Relaxed structures: Cu

The outermost plane of Cu on both faces of a (111) film of Cu was replaced by Ni, Pd or Ir. The film has 5 atoms in its cell. They relaxed, at the in-plane lattice that an earlier step gave it.

A (111) film of Cu, about 10 Å thick, relaxed in PBE (GPAW):
5
Lattice="2.5587 0 0 -1.2794 2.2159 0 0 0 21.3717" pbc="T T F"
Cu 1.279 0.739 6.491
Cu 0 1.477 8.589
Cu 0 0 10.686
Cu 1.279 0.739 12.783
Cu 0 1.477 14.881

A (111) film of Cu, about 10 Å thick, with Ni for the outermost Cu, spin-polarized, relaxed in PBE (GPAW):
5
Lattice="2.5587 0 0 -1.2794 2.2159 0 0 0 21.3495" pbc="T T F"
Ni 1.279 0.739 6.532
Cu 0 1.477 8.559
Cu 0 0 10.675
Cu 1.279 0.739 12.79
Ni 0 1.477 14.818

A (111) film of Cu, about 10 Å thick, with Pd for the outermost Cu, relaxed in PBE (GPAW):
5
Lattice="2.5587 0 0 -1.2794 2.2159 0 0 0 21.3495" pbc="T T F"
Pd 1.279 0.739 6.335
Cu 0 1.477 8.565
Cu 0 0 10.675
Cu 1.279 0.739 12.784
Pd 0 1.477 15.015

A (111) film of Cu, about 10 Å thick, with Ir for the outermost Cu, relaxed in PBE (GPAW):
5
Lattice="2.5587 0 0 -1.2794 2.2159 0 0 0 21.3495" pbc="T T F"
Ir 1.279 0.739 6.331
Cu 0 1.477 8.562
Cu 0 0 10.675
Cu 1.279 0.739 12.787
Ir 0 1.477 15.019
